Relaxed structures from a DFT study of interstitial H in Si3N4 (P31c)

They can include metastable forms and reference structures, such as a clean host or a free molecule. Learned potentials proposed many of the starting structures, and made any amorphous part.

A periodic cell (HN48Si36, charge +1), relaxed in r2SCAN:
85
Lattice="3.8763 -6.7139 5.6197 -7.7525 0 5.6197 -3.8763 -6.7139 -5.6197" pbc="T T T"
N -3.873 -6.719 -3.969
N -2.638 -8.846 -2.589
N -6.321 -6.681 -2.595
N -2.625 -4.6 -2.595
N -1.685 -11.127 -1.283
N -5.034 -9.339 -1.287
N -8.769 -6.384 -1.278
N -1.028 -6.41 -1.279
N -5.557 -4.401 -1.263
N -1.16 -2.617 -1.281
Si -3.596 -8.395 -1.246
N -3.864 -6.712 -1.156
Si -5.507 -6.132 -1.163
Si -2.549 -5.578 -1.167
Si -1.277 -10.052 -0.007
Si -6.196 -9.601 -0.011
Si -7.972 -7.254 -0.005
Si -0.201 -7.238 -0.009
Si -5.223 -3.268 0.01
Si -2.304 -2.885 -0.005
N -6.323 -6.739 0.216
N -2.664 -4.575 0.218
N -2.726 -8.948 0.271
H -3.446 -9.602 0.652
N -1.154 -10.811 1.547
N -5.526 -9.033 1.511
N -8.78 -7.011 1.526
N -1.028 -7.022 1.517
N -5.034 -4.091 1.537
N -1.689 -2.313 1.53
Si 0.322 -11.736 1.649
Si -10.303 -7.833 1.629
Si -5.507 -7.291 1.641
N -3.872 -6.711 1.645
Si -3.564 -5.001 1.639
Si -1.63 -0.58 1.638
Si -2.546 -7.793 1.716
N -3.865 -11.173 2.478
N -7.75 -4.474 2.498
N 0.004 -4.474 2.493
Si -4.092 -12.87 2.802
Si -2.288 -10.544 2.837
Si -5.233 -10.154 2.813
Si -7.97 -6.16 2.802
Si -0.214 -6.161 2.811
Si -6.179 -3.818 2.811
Si 1.581 -3.831 2.801
Si -1.357 -3.45 2.792
Si -9.1 -3.437 2.807
N -6.507 -11.309 3.021
N -2.665 -8.852 3.041
N -6.329 -6.701 3.026
N 1.423 -6.698 3.02
N -2.629 -4.605 3.024
N -6.538 -2.132 3.029
N -5.045 -9.329 4.341
N -1.026 -6.407 4.337
N -5.562 -4.4 4.34
Si -6.437 -12.304 4.443
Si 2.25 -6.154 4.444
Si -5.5 -6.13 4.445
Si -3.569 -8.416 4.471
N -3.874 -6.715 4.453
Si -2.558 -5.592 4.451
Si -7.437 -1.705 4.45
N -7.777 -8.932 5.306
N 0 -8.949 5.307
N -3.881 -2.23 5.305
Si -6.188 -9.596 5.618
Si -0.218 -7.263 5.617
Si -5.23 -3.273 5.615
N -6.583 -11.279 5.822
N -2.63 -8.828 5.844
N -6.321 -6.732 5.834
N 1.426 -6.732 5.834
N -2.664 -4.574 5.832
N -6.51 -2.118 5.838
N -5.572 -9.028 7.146
N -1.024 -7.012 7.148
N -5.029 -4.091 7.148
Si -2.554 -7.832 7.267
Si -5.498 -7.295 7.26
N -3.872 -6.713 7.263
Si -3.56 -5.014 7.255
N -3.871 -6.718 10.073

A periodic cell (HN48Si36, charge -1), relaxed in r2SCAN:
85
Lattice="3.8763 -6.7139 5.6197 -7.7525 0 5.6197 -3.8763 -6.7139 -5.6197" pbc="T T T"
N -3.946 -6.672 -4.063
N -2.711 -8.901 -2.58
N -6.344 -6.702 -2.606
H -2.397 -6.713 -2.592
N -2.682 -4.505 -2.599
N -1.691 -11.117 -1.282
N -5.051 -9.369 -1.283
N -8.78 -6.403 -1.284
Si -2.538 -5.686 -1.302
N -5.587 -4.406 -1.288
N -1.139 -2.616 -1.27
Si -3.591 -8.439 -1.163
N -0.881 -6.285 -1.205
Si -5.515 -6.143 -1.18
N -3.922 -6.746 -1.109
Si -1.354 -9.971 -0.018
Si -6.193 -9.615 -0.008
Si -7.96 -7.28 -0.019
Si -0.18 -7.238 0.019
Si -5.226 -3.29 -0.005
Si -2.309 -2.942 -0.026
N -2.687 -4.628 0.148
N -2.641 -8.833 0.217
N -6.325 -6.744 0.201
N -1.179 -10.776 1.518
N -5.576 -9.029 1.525
N -8.678 -7.034 1.518
N -1.013 -7.049 1.543
N -5.03 -4.101 1.532
N -1.714 -2.332 1.514
Si 0.285 -11.699 1.633
Si -2.554 -7.843 1.637
Si -5.499 -7.29 1.626
N -3.867 -6.727 1.65
Si -3.548 -5.029 1.595
Si -1.651 -0.589 1.615
Si -10.274 -7.687 1.806
N -3.885 -11.188 2.485
N -7.746 -4.458 2.481
N -0.008 -4.505 2.478
Si -4.102 -12.877 2.801
Si -2.314 -10.534 2.801
Si -5.231 -10.15 2.805
Si -7.929 -6.151 2.813
Si -0.219 -6.183 2.811
Si -6.175 -3.817 2.818
Si 1.556 -3.838 2.801
Si -1.351 -3.453 2.789
Si -9.103 -3.432 2.816
N -6.507 -11.309 3.023
N -2.676 -8.85 3.029
N -6.284 -6.666 3.022
N 1.429 -6.697 3.028
N -2.63 -4.616 3.001
N -6.532 -2.129 3.051
N -5.034 -9.331 4.338
N -1.035 -6.422 4.335
Si -2.558 -5.591 4.437
N -5.579 -4.38 4.366
Si -6.439 -12.303 4.451
Si -3.561 -8.412 4.457
N -3.869 -6.711 4.462
Si -5.493 -6.114 4.462
Si 2.246 -6.137 4.457
Si -7.417 -1.692 4.503
N -0.003 -8.969 5.291
N -7.749 -8.933 5.302
N -3.877 -2.252 5.277
Si -6.179 -9.593 5.619
Si -0.234 -7.286 5.608
Si -5.258 -3.231 5.645
N -6.555 -11.277 5.827
N -2.626 -8.833 5.842
N 1.392 -6.738 5.821
N -2.662 -4.588 5.833
N -6.285 -6.747 5.851
N -6.486 -2.036 5.904
N -5.544 -9.024 7.146
N -1.027 -7.027 7.146
N -5.034 -4.094 7.154
Si -2.553 -7.845 7.275
Si -5.481 -7.298 7.274
N -3.859 -6.713 7.271
Si -3.562 -5.011 7.256
N -3.877 -6.707 10.056

A periodic cell (HN48Si36, atomic moments summing to 0.5 μB), relaxed in r2SCAN:
85
Lattice="3.8763 -6.7139 5.6197 -7.7525 0 5.6197 -3.8763 -6.7139 -5.6197" pbc="T T T"
N -3.883 -6.726 -3.974
N -2.673 -8.86 -2.594
N -6.336 -6.702 -2.594
N -2.635 -4.612 -2.594
N -1.697 -11.124 -1.28
N -5.04 -9.344 -1.279
N -8.799 -6.439 -1.289
N -1.035 -6.423 -1.275
N -5.556 -4.412 -1.285
N -1.169 -2.625 -1.276
Si -3.567 -8.427 -1.168
N -3.879 -6.726 -1.165
Si -5.508 -6.147 -1.171
Si -2.565 -5.603 -1.167
Si -1.353 -9.999 -0.002
Si -6.186 -9.609 -0.002
Si -7.98 -7.268 -0.002
Si -0.226 -7.278 0.001
Si -5.239 -3.287 -0.001
Si -2.313 -2.899 0.001
N -2.632 -8.838 0.216
N -6.328 -6.759 0.212
N -2.676 -4.587 0.217
H -7.8 -4.469 0.284
N -1.169 -10.821 1.531
N -5.567 -9.04 1.531
N -8.786 -7.025 1.533
N -1.033 -7.03 1.532
N -5.045 -4.106 1.532
N -1.695 -2.325 1.532
Si 0.304 -11.738 1.642
Si -10.317 -7.846 1.641
Si -2.563 -7.848 1.642
Si -5.509 -7.306 1.643
N -3.88 -6.726 1.647
Si -3.569 -5.024 1.642
Si -1.638 -0.59 1.64
N -3.883 -11.201 2.504
N -7.757 -4.486 2.527
N -0.005 -4.486 2.493
Si -4.104 -12.89 2.808
Si -2.31 -10.549 2.81
Si -5.233 -10.163 2.81
Si -7.979 -6.179 2.817
Si -0.227 -6.172 2.807
Si -6.179 -3.831 2.816
Si 1.566 -3.834 2.808
Si -1.355 -3.451 2.809
Si -9.114 -3.447 2.815
N -6.511 -11.323 3.027
N -2.674 -8.862 3.027
N -6.334 -6.701 3.026
N 1.415 -6.702 3.026
N -2.635 -4.609 3.025
N -6.551 -2.146 3.026
N -5.05 -9.326 4.333
N -1.032 -6.417 4.34
N -5.564 -4.41 4.345
Si -6.445 -12.319 4.448
Si -3.569 -8.422 4.449
N -3.88 -6.721 4.456
Si -5.511 -6.145 4.453
Si 2.238 -6.145 4.452
Si -2.563 -5.599 4.452
Si -7.445 -1.711 4.452
N -7.755 -8.964 5.31
N -0.01 -8.965 5.308
N -3.882 -2.243 5.311
Si -6.181 -9.619 5.619
Si -0.23 -7.277 5.617
Si -5.23 -3.281 5.621
N -6.562 -11.304 5.832
N -2.633 -8.829 5.834
N -6.336 -6.746 5.838
N 1.414 -6.749 5.835
N -2.677 -4.584 5.835
N -6.513 -2.124 5.837
N -1.033 -7.027 7.149
N -5.567 -9.04 7.151
N -5.041 -4.104 7.152
Si -2.564 -7.843 7.262
Si -5.511 -7.303 7.262
N -3.882 -6.722 7.266
Si -3.568 -5.02 7.261
N -3.886 -6.725 10.075

A periodic cell (HN48Si36, charge +1), relaxed in r2SCAN:
85
Lattice="3.8763 -6.7139 5.6197 -7.7525 0 5.6197 -3.8763 -6.7139 -5.6197" pbc="T T T"
N -3.879 -6.733 -3.954
N -2.675 -8.864 -2.571
N -6.33 -6.712 -2.571
N -2.637 -4.601 -2.567
N -1.694 -11.128 -1.258
N -5.039 -9.35 -1.255
N -8.783 -6.427 -1.252
N -1.024 -6.419 -1.258
N -5.57 -4.424 -1.265
N -1.152 -2.639 -1.265
Si -2.558 -5.617 -1.156
Si -3.564 -8.435 -1.144
N -3.876 -6.732 -1.144
Si -5.506 -6.167 -1.146
Si -1.351 -10.003 0.019
Si -6.182 -9.623 0.023
Si -7.973 -7.283 0.025
Si -0.221 -7.282 0.018
Si -5.311 -3.341 0.036
Si -2.221 -2.954 0.035
N -2.633 -8.848 0.239
N -6.329 -6.749 0.242
N -2.663 -4.6 0.237
N -1.161 -10.826 1.554
N -5.565 -9.049 1.554
N -8.78 -7.037 1.556
N -1.028 -7.036 1.554
N -5.011 -4.078 1.559
N -1.732 -2.329 1.559
Si 0.312 -11.744 1.66
Si -10.309 -7.852 1.665
Si -2.559 -7.853 1.658
Si -5.508 -7.317 1.665
N -3.878 -6.732 1.666
Si -3.554 -5.039 1.666
Si -1.631 -0.587 1.665
N -3.887 -11.216 2.51
N -7.741 -4.499 2.511
N -0.004 -4.48 2.512
Si -4.097 -12.9 2.847
Si -2.32 -10.563 2.815
Si -5.237 -10.177 2.828
Si -7.966 -6.189 2.83
Si -0.221 -6.164 2.816
Si -6.176 -3.838 2.846
Si 1.573 -3.833 2.829
Si -9.088 -3.466 2.814
Si -1.359 -3.459 2.844
N -6.51 -11.338 3.047
N -6.324 -6.711 3.049
N -6.543 -2.153 3.05
N -2.649 -8.869 3.052
N 1.411 -6.727 3.053
N -2.633 -4.621 3.05
H 0 -8.964 4.176
N -5.034 -9.359 4.36
N -1.029 -6.419 4.358
N -5.56 -4.418 4.366
Si -6.436 -12.321 4.475
Si -3.572 -8.435 4.462
N -3.878 -6.737 4.476
Si -5.509 -6.154 4.475
Si 2.251 -6.143 4.462
Si -2.575 -5.607 4.475
Si -7.428 -1.71 4.474
N -0.001 -8.97 5.214
N -7.752 -8.969 5.328
N -3.876 -2.255 5.332
Si -6.182 -9.624 5.636
Si -5.226 -3.29 5.644
Si -0.221 -7.188 5.658
N -6.543 -11.311 5.861
N -2.639 -8.849 5.856
N -6.331 -6.752 5.86
N 1.425 -6.743 5.856
N -2.665 -4.601 5.861
N -6.511 -2.134 5.861
N -5.564 -9.047 7.171
N -1.01 -7.077 7.18
N -5.037 -4.109 7.175
Si -2.57 -7.86 7.286
Si -5.507 -7.312 7.279
N -3.876 -6.733 7.286
Si -3.568 -5.029 7.284
N -3.879 -6.73 10.096

A periodic cell (HN48Si36, atomic moments summing to 0.5 μB), relaxed in r2SCAN:
85
Lattice="3.8763 -6.7139 5.6197 -7.7525 0 5.6197 -3.8763 -6.7139 -5.6197" pbc="T T T"
N -3.861 -6.743 -3.991
N -2.653 -8.881 -2.61
N -6.315 -6.719 -2.612
N -2.615 -4.627 -2.613
N -1.652 -11.145 -1.305
N -5.033 -9.34 -1.308
N -8.767 -6.442 -1.293
N -1.014 -6.436 -1.298
N -5.546 -4.428 -1.295
N -1.144 -2.649 -1.297
Si -3.549 -8.439 -1.19
N -3.86 -6.739 -1.183
Si -5.491 -6.164 -1.186
Si -2.544 -5.617 -1.187
Si -1.34 -10.018 -0.02
Si -6.162 -9.635 -0.02
Si -7.958 -7.297 -0.017
Si -0.21 -7.294 -0.021
Si -5.21 -3.301 -0.018
Si -2.289 -2.917 -0.02
H -3.895 -11.164 0.107
N -2.612 -8.848 0.193
N -6.315 -6.765 0.199
N -2.655 -4.604 0.198
N -1.149 -10.84 1.513
N -5.546 -9.059 1.513
N -8.766 -7.05 1.514
N -1.014 -7.044 1.514
N -5.021 -4.123 1.513
N -1.671 -2.345 1.512
Si 0.327 -11.755 1.623
Si -10.297 -7.866 1.624
Si -2.544 -7.863 1.624
Si -5.49 -7.323 1.623
N -3.861 -6.741 1.627
Si -3.548 -5.04 1.623
Si -1.614 -0.61 1.625
N -3.862 -11.219 2.502
N -7.738 -4.505 2.474
N 0.016 -4.507 2.49
Si -4.084 -12.91 2.796
Si -2.287 -10.566 2.795
Si -5.216 -10.181 2.796
Si -7.959 -6.192 2.789
Si -0.207 -6.196 2.793
Si -6.167 -3.853 2.79
Si 1.588 -3.855 2.792
Si -9.088 -3.469 2.789
Si -1.336 -3.469 2.791
N -6.492 -11.344 3.008
N -2.656 -8.88 3.008
N -6.316 -6.721 3.007
N 1.435 -6.723 3.008
N -2.616 -4.627 3.008
N -6.53 -2.166 3.008
N -5.023 -9.359 4.326
N -1.025 -6.456 4.315
N -5.553 -4.429 4.322
Si -6.421 -12.335 4.434
Si -3.548 -8.443 4.434
N -3.865 -6.743 4.437
Si -5.495 -6.164 4.433
Si 2.264 -6.167 4.431
Si -2.548 -5.624 4.429
Si -7.423 -1.732 4.434
N -7.741 -8.981 5.291
N 0.015 -8.978 5.29
N -3.86 -2.269 5.291
Si -6.169 -9.631 5.601
Si -0.207 -7.29 5.601
Si -5.211 -3.304 5.6
N -6.531 -11.32 5.818
N -2.614 -8.856 5.819
N -6.319 -6.764 5.818
N 1.442 -6.772 5.817
N -2.666 -4.607 5.814
N -6.49 -2.144 5.819
N -5.55 -9.056 7.132
N -1.013 -7.045 7.133
N -5.025 -4.126 7.132
Si -2.544 -7.864 7.243
Si -5.493 -7.321 7.242
N -3.862 -6.744 7.248
Si -3.551 -5.042 7.244
N -3.859 -6.745 10.058

A periodic cell (HN48Si36, charge -1), relaxed in r2SCAN:
85
Lattice="3.8763 -6.7139 5.6197 -7.7525 0 5.6197 -3.8763 -6.7139 -5.6197" pbc="T T T"
N -3.882 -6.729 -3.971
N -2.681 -8.87 -2.58
N -6.328 -6.697 -2.593
N -2.625 -4.608 -2.588
N -8.916 -6.549 -1.404
N -1.704 -11.123 -1.271
N -5.036 -9.335 -1.269
N -5.543 -4.431 -1.27
N -1.178 -2.61 -1.265
Si -3.559 -8.433 -1.157
N -3.829 -6.728 -1.182
N -1.004 -6.408 -1.231
Si -5.46 -6.171 -1.172
Si -2.537 -5.6 -1.161
Si -1.348 -10.004 0.009
Si -6.226 -9.499 0.011
Si -0.203 -7.281 0.02
Si -5.237 -3.299 0.01
Si -2.313 -2.897 0.008
Si -7.955 -6.918 0.06
N -2.623 -8.844 0.231
N -6.166 -6.906 0.177
H -7.834 -5.403 0.248
N -2.666 -4.587 0.223
N -1.157 -10.826 1.542
N -5.037 -4.107 1.547
N -1.705 -2.321 1.541
Si 0.322 -11.748 1.642
N -5.536 -9.05 1.569
N -8.793 -7.051 1.628
N -1.009 -7.049 1.551
Si -3.556 -5.024 1.65
Si -1.636 -0.587 1.643
Si -10.306 -7.852 1.657
Si -2.54 -7.859 1.659
Si -5.461 -7.327 1.663
N -3.836 -6.728 1.677
N -3.883 -11.223 2.531
N -0.007 -4.483 2.5
N -7.748 -4.481 2.592
Si -4.118 -12.92 2.809
Si -2.307 -10.573 2.827
Si -5.23 -10.179 2.824
Si -0.224 -6.165 2.815
Si -6.175 -3.828 2.838
Si 1.567 -3.83 2.808
Si -9.097 -3.445 2.832
Si -1.352 -3.438 2.826
Si -7.967 -6.175 2.85
N -6.541 -11.296 3.024
N -2.658 -8.876 3.043
N -6.302 -6.678 3.03
N 1.416 -6.7 3.027
N -2.628 -4.6 3.028
N -6.569 -2.146 3.026
N -1.03 -6.401 4.347
Si -6.466 -12.332 4.413
N -5.033 -9.345 4.352
N -5.527 -4.379 4.362
Si -3.561 -8.425 4.46
N -3.863 -6.716 4.471
Si -5.489 -6.116 4.465
Si 2.228 -6.143 4.456
Si -2.561 -5.567 4.467
Si -7.442 -1.702 4.466
N -7.743 -8.97 5.325
N -0.012 -8.969 5.307
N -3.899 -2.112 5.363
Si -6.169 -9.634 5.627
Si -0.229 -7.28 5.61
Si -5.192 -3.2 5.627
N -6.555 -11.321 5.822
N -2.635 -8.845 5.845
N -6.316 -6.744 5.843
N 1.41 -6.748 5.837
N -2.698 -4.526 5.825
N -6.545 -2.127 5.859
N -1.033 -7.033 7.125
N -5.557 -9.043 7.16
Si -3.575 -4.989 7.247
N -5.048 -4.083 7.152
Si -2.562 -7.843 7.269
Si -5.498 -7.302 7.267
N -3.872 -6.707 7.267
N -3.912 -6.723 10.075

A periodic cell (HN96Si72, charge +1), relaxed in r2SCAN:
169
Lattice="0 13.4278 0 11.6288 6.7139 0 -3.8763 6.7139 -11.2395" pbc="T T T"
Si 3.654 12.972 -11.224
Si 2.444 23.535 -11.225
Si 5.53 23.921 -11.224
N -2.668 8.852 -11.026
N 1.239 11.314 -11.028
N -2.456 13.406 -11.026
N 5.301 13.412 -11.028
N 1.211 15.561 -11.026
N -2.635 18.026 -11.026
N 5.123 18.027 -11.026
N 1.423 20.125 -11.026
N 5.088 22.274 -11.028
N 2.74 9.368 -9.702
N -1.684 11.115 -9.713
N 2.867 13.085 -9.701
N -1.159 16.048 -9.711
N 6.591 16.042 -9.712
N 2.187 17.829 -9.711
N -1.028 19.836 -9.711
N 6.721 19.841 -9.713
N 6.022 24.545 -9.701
Si 1.305 12.3 -9.593
Si -1.632 12.85 -9.602
Si 6.122 12.862 -9.593
N 0.003 13.427 -9.6
N 7.75 13.426 -9.6
Si 0.312 15.131 -9.6
Si 8.067 15.131 -9.602
Si -2.558 19.021 -9.6
Si 5.193 19.018 -9.602
Si 2.245 19.561 -9.6
N 3.875 20.145 -9.601
Si 4.2 21.837 -9.593
N 0.007 8.956 -8.751
N 3.875 15.658 -8.751
N 7.746 22.385 -8.751
Si -0.22 7.266 -8.436
Si 1.57 9.61 -8.415
Si -1.351 9.988 -8.435
Si 3.661 13.978 -8.414
Si -2.306 16.32 -8.436
Si 5.448 16.317 -8.435
Si 2.525 16.699 -8.436
Si 7.53 20.693 -8.436
Si 6.398 23.411 -8.414
N -2.627 8.827 -8.218
N 1.209 11.296 -8.209
N 5.301 13.448 -8.209
N -2.454 13.455 -8.218
N 1.25 15.535 -8.219
N -2.677 18.006 -8.219
N 5.081 18.004 -8.218
N 1.426 20.172 -8.219
N 5.119 22.255 -8.21
N -1.024 7.022 -6.904
N 2.193 9.029 -6.898
N -1.16 10.808 -6.902
N 6.589 10.814 -6.898
N 2.846 13.729 -6.898
N -1.693 15.745 -6.904
N 6.062 15.743 -6.901
N 2.716 17.519 -6.904
N 6.726 20.449 -6.902
Si 2.247 7.293 -6.79
Si 0.308 11.73 -6.785
Si 8.066 11.729 -6.789
N -0.003 13.43 -6.786
N 7.755 13.43 -6.786
Si -1.632 14.011 -6.792
Si 6.127 14.011 -6.785
Si 1.315 14.55 -6.789
Si 9.073 14.551 -6.792
Si 4.187 18.438 -6.792
N 3.876 20.139 -6.787
Si 5.193 21.259 -6.785
N 3.876 11.19 -5.934
N 0 17.904 -5.937
N 7.752 17.904 -5.936
Si -0.22 6.164 -5.626
Si 2.526 10.156 -5.619
Si 5.446 10.538 -5.619
Si 3.656 12.877 -5.619
Si -1.352 16.87 -5.626
Si 6.401 16.871 -5.628
Si 1.571 17.25 -5.627
Si 9.322 17.25 -5.628
Si 7.533 19.591 -5.628
N 1.424 6.692 -5.406
N 5.086 8.849 -5.405
N 1.243 11.313 -5.404
N 8.998 11.316 -5.406
N 5.298 13.409 -5.404
N 1.206 15.563 -5.406
N 8.962 15.563 -5.404
N 5.12 18.027 -5.405
N 9.174 20.122 -5.405
N -1.161 2.62 -4.094
N -1.028 6.41 -4.094
N 2.718 9.333 -4.09
N 6.063 11.116 -4.09
N 2.846 13.121 -4.09
N 6.592 16.051 -4.09
N 2.188 17.827 -4.094
N 9.937 17.826 -4.09
N 6.728 19.836 -4.09
Si 2.247 6.133 -3.983
N 3.878 6.712 -3.976
Si 4.189 8.414 -3.984
Si 1.315 12.307 -3.983
Si 9.07 12.307 -3.983
Si 6.124 12.85 -3.984
N -0.004 13.428 -3.976
N 7.754 13.431 -3.976
Si 0.312 15.13 -3.983
Si 8.065 15.13 -3.986
Si 5.194 19.021 -3.986
Si 9.998 19.562 -3.986
N 0.005 8.945 -3.128
N 7.755 8.961 -3.128
N 3.867 15.665 -3.129
Si -0.216 7.256 -2.818
Si 7.533 7.282 -2.829
Si 1.577 9.603 -2.814
Si 9.329 9.613 -2.818
Si 6.4 9.992 -2.815
Si 3.651 13.975 -2.815
Si 5.432 16.313 -2.83
Si 2.516 16.701 -2.818
Si 10.291 16.691 -2.83
N 1.424 6.732 -2.597
N 5.125 8.826 -2.599
N 1.204 11.291 -2.599
N 8.963 11.296 -2.596
N 5.299 13.454 -2.599
N 1.242 15.543 -2.596
N 8.986 15.562 -2.589
N 5.107 18.008 -2.589
N 9.164 20.144 -2.589
H 7.752 17.907 -1.467
N 2.717 4.093 -1.285
N 6.723 7.024 -1.287
N 2.188 9.028 -1.281
N 9.938 9.029 -1.285
N 6.592 10.81 -1.282
N 2.847 13.733 -1.282
N 10.602 13.736 -1.285
N 6.061 15.739 -1.288
N 10.473 17.522 -1.287
Si 4.18 5.016 -1.183
N 3.873 6.713 -1.169
Si 2.24 7.293 -1.171
Si 10.006 7.301 -1.183
Si 5.178 7.843 -1.176
Si 0.326 11.736 -1.176
Si 8.068 11.722 -1.171
N 0 13.431 -1.169
N 7.754 13.427 -1.169
Si 6.124 13.992 -1.176
Si 9.071 14.54 -1.182
Si 1.319 14.555 -1.171
N 7.752 17.904 -0.435
N 0 4.477 -0.315
N 3.876 11.19 -0.313
Si 1.572 3.825 -0.004
Si 2.525 10.154 -0.003
Si 10.279 10.154 -0.003
Si 5.449 10.538 -0.003
Si 3.654 12.879 -0.003
Si 11.406 12.877 -0.004

A periodic cell (HN96Si72, charge -1), relaxed in r2SCAN:
169
Lattice="0 13.4278 0 11.6288 6.7139 0 -3.8763 6.7139 -11.2395" pbc="T T T"
Si -2.305 10.546 -11.235
Si -1.361 16.871 -11.225
Si 1.557 17.247 -11.233
Si -0.237 19.593 -11.232
Si 7.569 19.62 -11.216
N 5.072 22.23 -11.089
N -2.673 8.857 -11.021
N 1.253 11.31 -11.025
N -2.408 13.397 -11.005
N 5.298 13.404 -11.022
N 1.2 15.559 -11.018
N -2.639 18.03 -11.007
N 5.118 18.022 -11.01
N 1.398 20.127 -11.015
N 2.725 9.325 -9.714
N -1.682 11.113 -9.701
N 2.856 13.116 -9.712
N -1.16 16.051 -9.691
N 6.594 16.051 -9.71
N 2.183 17.828 -9.707
N -1.039 19.84 -9.699
N 6.74 19.834 -9.69
N 6.06 24.527 -9.722
Si 1.327 12.3 -9.6
Si -1.609 12.845 -9.579
Si 6.119 12.835 -9.603
N 0.017 13.426 -9.581
N 7.746 13.428 -9.597
Si 0.312 15.13 -9.59
Si 8.063 15.129 -9.596
Si -2.568 19.02 -9.577
Si 5.202 19.023 -9.597
Si 2.245 19.566 -9.605
N 3.878 20.134 -9.586
Si 4.211 21.832 -9.642
N 0.006 8.954 -8.747
N 3.875 15.665 -8.747
N 7.762 22.388 -8.735
Si -0.22 7.268 -8.429
Si 1.582 9.602 -8.437
Si -1.346 9.983 -8.431
Si 3.657 13.976 -8.436
Si -2.301 16.331 -8.407
Si 5.448 16.319 -8.436
Si 2.527 16.704 -8.43
Si 7.541 20.702 -8.422
Si 6.407 23.422 -8.429
N -2.625 8.825 -8.216
N 1.215 11.291 -8.212
N 5.298 13.447 -8.218
N -2.442 13.462 -8.203
N 1.245 15.548 -8.209
N -2.668 18.015 -8.185
N 5.088 18.006 -8.213
N 1.425 20.165 -8.217
N 5.131 22.253 -8.234
N -1.017 7.028 -6.895
N 2.192 9.03 -6.901
N -1.157 10.811 -6.902
N 6.603 10.812 -6.889
N 2.839 13.73 -6.91
N 6.06 15.745 -6.904
N -1.701 15.766 -6.868
N 2.722 17.523 -6.899
N 6.731 20.46 -6.892
Si 2.259 7.295 -6.801
Si 0.314 11.73 -6.79
N -0.003 13.434 -6.779
N 7.75 13.438 -6.799
Si -1.629 14.03 -6.775
Si 6.12 14.007 -6.79
Si 1.315 14.554 -6.786
Si 9.072 14.55 -6.784
Si 4.191 18.447 -6.796
N 3.886 20.147 -6.796
Si 5.196 21.272 -6.801
Si 8.083 11.74 -6.732
N 0.008 17.897 -5.952
N 3.871 11.189 -5.939
N 7.753 17.914 -5.944
Si -0.196 6.155 -5.632
Si 2.523 10.155 -5.621
Si 5.448 10.543 -5.622
Si 3.641 12.876 -5.63
Si -1.376 16.918 -5.587
Si 6.396 16.88 -5.633
Si 1.573 17.25 -5.623
Si 9.325 17.259 -5.625
Si 7.534 19.598 -5.62
N 1.453 6.683 -5.422
N 5.08 8.854 -5.411
N 1.243 11.315 -5.403
N 5.273 13.409 -5.418
N 1.217 15.562 -5.397
N 8.951 15.578 -5.412
N 5.12 18.039 -5.412
N 9.174 20.131 -5.398
N 9.014 11.391 -5.335
N -1.161 2.63 -4.078
N -0.918 6.401 -4.098
N 2.719 9.338 -4.086
N 6.046 11.116 -4.085
N 2.84 13.125 -4.094
N 7.682 13.478 -4.055
N 6.566 16.078 -4.101
N 2.186 17.83 -4.088
N 9.949 17.841 -4.1
N 6.729 19.823 -4.086
Si 2.26 6.138 -3.988
N 3.889 6.716 -3.982
Si 4.192 8.416 -3.982
Si 1.312 12.309 -3.977
Si 6.103 12.858 -3.992
N -0.001 13.436 -3.972
Si 0.308 15.139 -3.978
Si 8.034 15.162 -3.989
Si 5.195 19.017 -3.981
Si 10 19.569 -3.979
Si 9.11 12.463 -3.804
N 7.741 8.932 -3.132
N 0.002 8.972 -3.131
N 3.862 15.668 -3.124
Si -0.174 7.277 -2.8
Si 7.53 7.253 -2.81
Si 1.572 9.611 -2.806
Si 9.307 9.6 -2.811
Si 6.402 9.986 -2.815
Si 3.642 13.979 -2.812
Si 5.434 16.321 -2.816
Si 2.517 16.706 -2.808
Si 10.265 16.71 -2.816
N 1.471 6.759 -2.598
N 5.122 8.822 -2.595
N 8.915 11.249 -2.569
N 1.217 11.302 -2.585
N 5.276 13.445 -2.595
H 9.229 13.427 -2.59
N 1.238 15.548 -2.589
N 8.942 15.633 -2.602
N 5.073 18.008 -2.594
N 9.176 20.162 -2.59
N 2.716 4.098 -1.275
N 6.728 7.014 -1.276
N 2.188 9.036 -1.268
N 9.936 9.025 -1.276
N 6.573 10.778 -1.267
N 2.838 13.735 -1.276
Si 9.085 14.45 -1.304
N 6.044 15.739 -1.286
N 10.474 17.528 -1.282
Si 4.191 5.015 -1.164
N 3.89 6.716 -1.16
Si 2.264 7.302 -1.159
Si 9.998 7.294 -1.164
Si 5.201 7.836 -1.168
Si 0.313 11.728 -1.162
N -0.001 13.43 -1.162
N 10.741 13.844 -1.206
Si 6.101 14.002 -1.166
Si 1.31 14.556 -1.165
Si 8.037 11.703 -1.149
N 7.693 13.394 -1.1
N 0.003 4.492 -0.301
N 3.864 11.191 -0.301
N 7.757 17.893 -0.319
Si 7.539 6.15 -0.005
Si 10.279 10.163 -0.006
Si 6.409 16.856 -0.009
Si 9.323 17.201 -0.022
